Relaxed structures: WMoSe4

Biaxial strain was applied to WMoSe4 in the (0001) plane. Positive strain is tensile. The atoms and the rest of the lattice relaxed, so that the only stress is the imposed one.

WMoSe4 (P-3m1), +0.5% biaxial strain in the (0001) plane, relaxed in PBE+D3(BJ) (GPAW):
{"group": "P-3m1", "cell": {"a": 3.293, "c": 25.432}, "sites": [["Mo", "2d", "1/3", "2/3", 0.6247], ["Se", "2d", "1/3", "2/3", 0.3098], ["Se", "2d", "1/3", "2/3", 0.4409], ["Se", "2d", "1/3", "2/3", 0.8086], ["Se", "2d", "1/3", "2/3", 0.9407], ["W", "2d", "1/3", "2/3", 0.1253]]}

WMoSe4 (P-3m1), +1% biaxial strain in the (0001) plane, relaxed in PBE+D3(BJ) (GPAW):
{"group": "P-3m1", "cell": {"a": 3.309, "c": 25.383}, "sites": [["Mo", "2d", "1/3", "2/3", 0.6246], ["Se", "2d", "1/3", "2/3", 0.3099], ["Se", "2d", "1/3", "2/3", 0.4408], ["Se", "2d", "1/3", "2/3", 0.8087], ["Se", "2d", "1/3", "2/3", 0.9406], ["W", "2d", "1/3", "2/3", 0.1253]]}

WMoSe4 (P-3m1), +1.5% biaxial strain in the (0001) plane, relaxed in PBE+D3(BJ) (GPAW):
{"group": "P-3m1", "cell": {"a": 3.325, "c": 25.335}, "sites": [["Mo", "2d", "1/3", "2/3", 0.6247], ["Se", "2d", "1/3", "2/3", 0.31], ["Se", "2d", "1/3", "2/3", 0.4407], ["Se", "2d", "1/3", "2/3", 0.8089], ["Se", "2d", "1/3", "2/3", 0.9405], ["W", "2d", "1/3", "2/3", 0.1253]]}

WMoSe4 (P-3m1), +1.5% biaxial strain in the (0001) plane, other dimensions held, relaxed in PBE+D3(BJ) (GPAW):
{"group": "P-3m1", "cell": {"a": 3.325, "c": 25.482}, "sites": [["Mo", "2d", "1/3", "2/3", 0.6247], ["Se", "2d", "1/3", "2/3", 0.3103], ["Se", "2d", "1/3", "2/3", 0.4404], ["Se", "2d", "1/3", "2/3", 0.8092], ["Se", "2d", "1/3", "2/3", 0.9401], ["W", "2d", "1/3", "2/3", 0.1253]]}
